Relaxed structures: TiSn2S5Se

A uniaxial stress strained TiSn2S5Se along [0001]. Positive strain is tensile. The atoms and the rest of the lattice relaxed, so that the only stress is the imposed one.

TiSn2S5Se (P3m1), +0.75% uniaxial strain along [0001], relaxed in PBE+D3(BJ) (GPAW) (doubtful):
{"group": "P3m1", "cell": {"a": 3.596, "c": 17.41}, "sites": [["S", "1a", 0, 0, 0.0904], ["S", "1a", 0, 0, 0.7512], ["S", "1c", "2/3", "1/3", 0.2522], ["S", "1c", "2/3", "1/3", 0.5786], ["S", "1c", "2/3", "1/3", 0.918], ["Se", "1a", 0, 0, 0.415], ["Sn", "1b", "1/3", "2/3", 0.0043], ["Sn", "1b", "1/3", "2/3", 0.665], ["Ti", "1b", "1/3", "2/3", 0.3253]]}

TiSn2S5Se (P3m1), +1.5% uniaxial strain along [0001], relaxed in PBE+D3(BJ) (GPAW):
{"group": "P3m1", "cell": {"a": 3.594, "c": 17.539}, "sites": [["S", "1a", 0, 0, 0.0901], ["S", "1a", 0, 0, 0.7506], ["S", "1c", "2/3", "1/3", 0.2525], ["S", "1c", "2/3", "1/3", 0.5791], ["S", "1c", "2/3", "1/3", 0.9187], ["Se", "1a", 0, 0, 0.4144], ["Sn", "1b", "1/3", "2/3", 0.0044], ["Sn", "1b", "1/3", "2/3", 0.6649], ["Ti", "1b", "1/3", "2/3", 0.3252]]}

TiSn2S5Se (P3m1), +2.25% uniaxial strain along [0001], relaxed in PBE+D3(BJ) (GPAW):
{"group": "P3m1", "cell": {"a": 3.592, "c": 17.669}, "sites": [["S", "1a", 0, 0, 0.0898], ["S", "1a", 0, 0, 0.75], ["S", "1c", "2/3", "1/3", 0.2529], ["S", "1c", "2/3", "1/3", 0.5795], ["S", "1c", "2/3", "1/3", 0.9195], ["Se", "1a", 0, 0, 0.4138], ["Sn", "1b", "1/3", "2/3", 0.0046], ["Sn", "1b", "1/3", "2/3", 0.6648], ["Ti", "1b", "1/3", "2/3", 0.3252]]}

TiSn2S5Se (P3m1), +2.25% uniaxial strain along [0001], other dimensions held, relaxed in PBE+D3(BJ) (GPAW):
{"group": "P3m1", "cell": {"a": 3.599, "c": 17.669}, "sites": [["S", "1a", 0, 0, 0.0896], ["S", "1a", 0, 0, 0.7498], ["S", "1c", "2/3", "1/3", 0.2531], ["S", "1c", "2/3", "1/3", 0.5796], ["S", "1c", "2/3", "1/3", 0.9196], ["Se", "1a", 0, 0, 0.4137], ["Sn", "1b", "1/3", "2/3", 0.0046], ["Sn", "1b", "1/3", "2/3", 0.6647], ["Ti", "1b", "1/3", "2/3", 0.3252]]}
